Relaxed structures: Ga8Se7S

One point defect at a time was put into Ga8Se7S: Se vacancy (site 2 of 7); Se vacancy (site 4 of 7). The perfect cell has 48 atoms. Its lattice was held, and the atoms relaxed.

Ga8Se7S (P3m1), relaxed in PBE+D3(BJ) (GPAW):
{"group": "P3m1", "cell": {"a": 3.758, "c": 31.694}, "sites": [["Ga", "1a", 0, 0, 0.0379], ["Ga", "1a", 0, 0, 0.4571], ["Ga", "1a", 0, 0, 0.5345], ["Ga", "1a", 0, 0, 0.9607], ["Ga", "1b", "1/3", "2/3", 0.2131], ["Ga", "1b", "1/3", "2/3", 0.2904], ["Ga", "1c", "2/3", "1/3", 0.7095], ["Ga", "1c", "2/3", "1/3", 0.7868], ["S", "1c", "2/3", "1/3", 0.4248], ["Se", "1a", 0, 0, 0.1753], ["Se", "1a", 0, 0, 0.328], ["Se", "1a", 0, 0, 0.6718], ["Se", "1a", 0, 0, 0.8244], ["Se", "1b", "1/3", "2/3", 0.0756], ["Se", "1b", "1/3", "2/3", 0.9229], ["Se", "1c", "2/3", "1/3", 0.5722]]}

A neutral Se vacancy (site 2 of 7) in Ga8Se7S (P3m1), 48-atom cell, relaxed in PBE+D3(BJ) (GPAW):
{"group": "P31m", "cell": {"a": 6.509, "c": 31.694}, "sites": [["Ga", "1a", 0, 0, 0.712], ["Ga", "1a", 0, 0, 0.7893], ["Ga", "2b", "1/3", "2/3", 0.7129], ["Ga", "2b", "1/3", "2/3", 0.7904], ["Ga", "3c", 0, 0.2791, 0.9573], ["Ga", "3c", 0, 0.3147, 0.0356], ["Ga", "3c", 0, 0.3334, 0.5438], ["Ga", "3c", 0, 0.3334, 0.4663], ["Ga", "3c", 0, 0.667, 0.2896], ["Ga", "3c", 0, 0.6672, 0.2122], ["S", "3c", 0, 0.6667, 0.5762], ["Se", "1a", 0, 0, 0.0797], ["Se", "2b", "1/3", "2/3", 0.07], ["Se", "2b", "1/3", "2/3", 0.9251], ["Se", "3c", 0, 0.3311, 0.8278], ["Se", "3c", 0, 0.3336, 0.3274], ["Se", "3c", 0, 0.3342, 0.1745], ["Se", "3c", 0, 0.3345, 0.675], ["Se", "3c", 0, 0.6667, 0.4286]]}

A neutral Se vacancy (site 4 of 7) in Ga8Se7S (P3m1), 48-atom cell, relaxed in PBE+D3(BJ) (GPAW):
{"group": "P31m", "cell": {"a": 6.509, "c": 31.694}, "sites": [["Ga", "1a", 0, 0, 0.0406], ["Ga", "1a", 0, 0, 0.4631], ["Ga", "1a", 0, 0, 0.5405], ["Ga", "1a", 0, 0, 0.9632], ["Ga", "2b", "1/3", "2/3", 0.0402], ["Ga", "2b", "1/3", "2/3", 0.4621], ["Ga", "2b", "1/3", "2/3", 0.5398], ["Ga", "2b", "1/3", "2/3", 0.9628], ["Ga", "3c", 0, 0.2791, 0.2951], ["Ga", "3c", 0, 0.3147, 0.2168], ["Ga", "3c", 0, 0.6666, 0.7088], ["Ga", "3c", 0, 0.6667, 0.7862], ["S", "3c", 0, 0.3343, 0.5724], ["Se", "1a", 0, 0, 0.1727], ["Se", "1a", 0, 0, 0.6711], ["Se", "1a", 0, 0, 0.824], ["Se", "2b", "1/3", "2/3", 0.1825], ["Se", "2b", "1/3", "2/3", 0.3273], ["Se", "2b", "1/3", "2/3", 0.6711], ["Se", "2b", "1/3", "2/3", 0.824], ["Se", "3c", 0, 0.3313, 0.4247], ["Se", "3c", 0, 0.6655, 0.0781], ["Se", "3c", 0, 0.6672, 0.9252]]}
